Computed properties of RuCo4Si10 (I4/mmm)

The starting structure is that of CoSi2 (Fm-3m), with 1/5 of the Co replaced by Ru in one ordered arrangement.

PBE: plane-wave DFT (VASP), gave the structure
PET-OMat-S: machine-learned potential, relaxed for itself

Computing times, on virtual CPUs of a shared server
Method | k-points | One run
PBE (VASP) | 9×9×9 | 3.8 min on 6 CPUs
PET-OMat-S | n/a | under 1 s on 1 CPU
One run is the wall time to compute the 15-atom cell from scratch, at fixed geometry with those k-points, plus any analysis of its bands, orbitals and charges, which differs between methods.

A machine-learned potential finds that this structure, once disturbed, distorts and gains at least 11 meV per atom. The density of states is a broadened average over interpolated bands, and can be 20% or more from the value at the Fermi level itself. The properties listed below are for a state with no moment on Co.

data_RuCo4Si10
_symmetry_space_group_name_H-M 'I4/mmm'
_symmetry_Int_Tables_number 139
_cell_length_a 3.776
_cell_length_b 3.776
_cell_length_c 27.882
_cell_angle_alpha 90
_cell_angle_beta 90
_cell_angle_gamma 90
loop_
_atom_site_label
_atom_site_fract_x
_atom_site_fract_y
_atom_site_fract_z
Si1 0 0.5 0.1534
Si2 0 0.5 0.0571
Si3 0 0.5 0.25
Co1 0 0 0.3953
Co2 0 0 0.2019
Ru1 0 0 0

Property | Method and value
Formation energy (eV/atom) | PBE gives −0.425, PET-OMat-S gives −0.406
Volume per atom (Å³) | PBE gives 13.25, PET-OMat-S gives 13.32
Bulk modulus (GPa) | PET-OMat-S gives 164
Density of states within 0.4 eV of E_F (states/eV per atom) | PBE gives 0.40

It has no band gap in PBE.

At 0 K, PET-OMat-S finds it unstable, with imaginary vibration in a supercell of 60 atoms (down to 157i cm⁻¹).